Relaxed structures: MgZnO2

In MgZnO2, one Zn atom in 9 (site 2 of 3) was replaced by Cu or In. All runs used one cell of 36 atoms, in which the atoms and the lattice relaxed.

MgZnO2 (Cm), relaxed in PBEsol (VASP):
{"group": "Cm", "cell": {"a": 10.692, "b": 3.24, "c": 9.073, "beta": 115.11}, "sites": [["Mg", "2a", 0.0001, 0, 0.4967], ["Mg", "2a", 0.1658, 0.5, 0.8316], ["Mg", "2a", 0.4995, 0.5, 0.0004], ["O", "2a", 0.0001, 0.5, 0.3749], ["O", "2a", 0.0013, 0.5, 0.8777], ["O", "2a", 0.1644, 0, 0.7074], ["O", "2a", 0.1666, 0, 0.2084], ["O", "2a", 0.3322, 0.5, 0.0396], ["O", "2a", 0.3354, 0.5, 0.5431], ["Zn", "2a", 0.168, 0.5, 0.3348], ["Zn", "2a", 0.333, 0, 0.669], ["Zn", "2a", 0.3336, 0, 0.1662]]}

Cu substituting for Zn (site 2 of 3) in MgZnO2 (Cm), 1 in 9, spin-polarized, relaxed in PBEsol (VASP):
36
Lattice="5.3579 4.8609 0.0199 -5.3579 4.8609 -0.0199 -3.8659 0 8.1687" pbc="T T T"
Mg -0.004 0 0.01
O -1.949 3.243 0.313
O 3.411 4.861 0.339
O -1.949 6.478 0.313
Zn -2.428 1.624 1.346
Zn -2.429 4.861 1.349
Zn -2.428 8.098 1.346
O 0.977 3.236 1.709
O -4.378 4.861 1.701
O 0.977 6.486 1.709
Zn -4.857 3.243 2.736
Zn 0.5 4.861 2.737
Zn -4.857 6.479 2.736
O -1.451 1.626 3.06
O -1.449 4.861 3.06
O -1.451 8.096 3.06
Mg -1.919 3.246 4.063
Mg 3.432 4.861 4.071
Mg -1.919 6.476 4.063
O -3.861 3.238 4.44
O 1.487 4.861 4.446
O -3.861 6.483 4.44
Zn -4.374 1.62 5.464
Zn 0.984 3.241 5.484
Cu -4.377 4.861 5.468
O -0.965 3.24 5.785
O -6.357 4.861 5.753
O -0.965 6.482 5.785
Mg -1.436 1.615 6.792
Mg -1.427 4.861 6.794
Mg -1.436 8.107 6.792
O -3.374 1.618 7.172
O -3.358 4.861 7.16
O -3.374 8.103 7.172
Mg -3.876 3.24 8.163
Mg -3.876 6.481 8.163

In substituting for Zn (site 2 of 3) in MgZnO2 (Cm), 1 in 9, relaxed in PBEsol (VASP):
36
Lattice="5.3964 4.895 0.0106 -5.3964 4.895 -0.0106 -3.9083 0 8.2697" pbc="T T T"
Mg -0.009 0 0.018
Mg -0.024 3.246 0.048
Mg -0.024 6.544 0.048
O -1.973 3.266 0.32
O 3.446 4.895 0.347
O -1.973 6.524 0.32
Zn -2.44 1.629 1.371
Zn -2.439 4.895 1.374
Zn -2.44 8.161 1.371
O 0.999 3.275 1.725
O -4.396 4.895 1.709
O 0.999 6.515 1.725
Zn 0.512 1.64 2.719
Zn 0.512 8.15 2.719
Zn 0.504 4.895 2.764
O -1.438 1.614 3.09
O -1.459 4.895 3.101
O -1.438 8.176 3.09
Mg -1.88 3.243 4.085
Mg 3.403 4.895 4.082
Mg -1.88 6.547 4.085
O -3.851 3.167 4.432
O -3.851 6.623 4.432
O 1.474 4.895 4.496
In -4.419 4.895 5.49
Zn 0.966 3.306 5.561
Zn 0.966 6.484 5.561
O -1.001 3.262 5.863
O -6.494 4.895 5.857
O -1.001 6.528 5.863
Mg -1.51 1.66 6.911
Mg -1.426 4.895 6.906
Mg -1.51 8.13 6.911
O -3.445 1.639 7.277
O -3.383 4.895 7.33
O -3.445 8.151 7.277
